Relaxed structures: TiN

A uniaxial stress strained TiN along [111]. Positive strain is tensile. The atoms and the rest of the lattice relaxed, so that the only stress is the imposed one.

TiN (Fm-3m), -0.8% uniaxial strain along [111], relaxed in PBEsol (VASP):
{"group": "R-3m", "cell": {"a": 2.981, "c": 7.227}, "sites": [["N", "3b", 0, 0, 0.5], ["Ti", "3a", 0, 0, 0]]}

TiN (Fm-3m), +1.6% uniaxial strain along [111], other dimensions held, relaxed in PBEsol (VASP):
{"group": "R-3m", "cell": {"a": 2.974, "c": 7.402}, "sites": [["N", "3b", 0, 0, 0.5], ["Ti", "3a", 0, 0, 0]]}
